Tetragonal Ni2AuZn from first principles

The starting structure is a calculated one from the Alexandria database (agm003171276).

r2SCAN: meta-GGA DFT (VASP), gave the structure
HSE06: hybrid DFT (VASP), at the r2SCAN geometry
PBEsol: plane-wave DFT (VASP), relaxed for itself
PET-OMat-S: machine-learned potential, relaxed for itself

Computing times, on virtual CPUs of a shared Intel Xeon server
Method | k-points | One run
r2SCAN (VASP) | 14×14×14 | not given
r2SCAN (GPAW) | 14×14×14 | 3.9 min on 8 CPUs
PBEsol (VASP) | 14×14×14 | not given
TPSS (VASP) | 14×14×14 | not given
r2SCAN-L (VASP) | 14×14×14 | not given
HSE06 (VASP) | 12×12×12 | not given
PET-OMat-S | n/a | under 1 s on 1 CPU
PBEsol+DMFT (w2dynamics) | 18×18×18 | not given
One run is the wall time to compute the 4-atom cell from scratch, at fixed geometry with those k-points, plus any analysis of its bands, orbitals and charges, which differs between methods. HSE06 (VASP) takes its exact exchange from every second k-point along each axis. DMFT's k-points and times are for primitive cells, which can have fewer atoms, and one run covers its bands and all the iterations of its loop.

The properties listed below are for a state with no moment on Ni. The Fermi velocity is from interpolated bands, which at times puts it 10 to 20% too low. HSE06 tends to make a metal's bands too wide and its moments too large, so a GGA is often nearer to measurement. The density of states is a broadened average over interpolated bands, and can be 20% or more from the value at the Fermi level itself. The k-mesh alone can make changes of about 3% in the density of states, so its trend here is hardly resolved. A review of the runs doubts the density of states, as the average over energy may be far from the value at the Fermi level itself, and can even change the other way.

The crystal is tetragonal (I4/mmm). Its primitive cell in fractional coordinates:
a, b, c = 4.425, 4.425, 4.425 Å; α, β, γ = 128.61°, 128.61°, 75.64°
Ni 0.75 0.25 0.5
Ni 0.25 0.75 0.5
Zn 0.5 0.5 0
Au 0 0 0

At 0 K, PBEsol finds no imaginary vibration at the zone centre.

Property | r2SCAN | HSE06 | PBEsol | PET-OMat-S
Formation energy (eV/atom) | −0.076 | n/a | −0.114 | −0.107
Volume per atom (Å³) | 12.87 | n/a | 12.67 | 13.24
Bulk modulus (GPa) | n/a | n/a | n/a | 155
Density of states at E_F (states/eV per atom) | 0.83 | 0.34 | 0.88 | n/a
Highest phonon at Γ (cm⁻¹) | n/a | n/a | 244 | 230
Mean Fermi velocity (10⁵ m/s) | 3.2 | 7.0 | 3.0 | n/a

It has no band gap in r2SCAN, and the states at the Fermi level are mainly Ni d. It has none in HSE06 either. Dynamical mean-field theory (PBEsol+DMFT in w2dynamics; U = 8.5 eV and J = 0.93 eV on Ni d) describes the paramagnet at 600 K. Such results depend on U and J. The paramagnet is a Fermi liquid. It has a mass enhancement of 1.8 and no large unscreened d moment.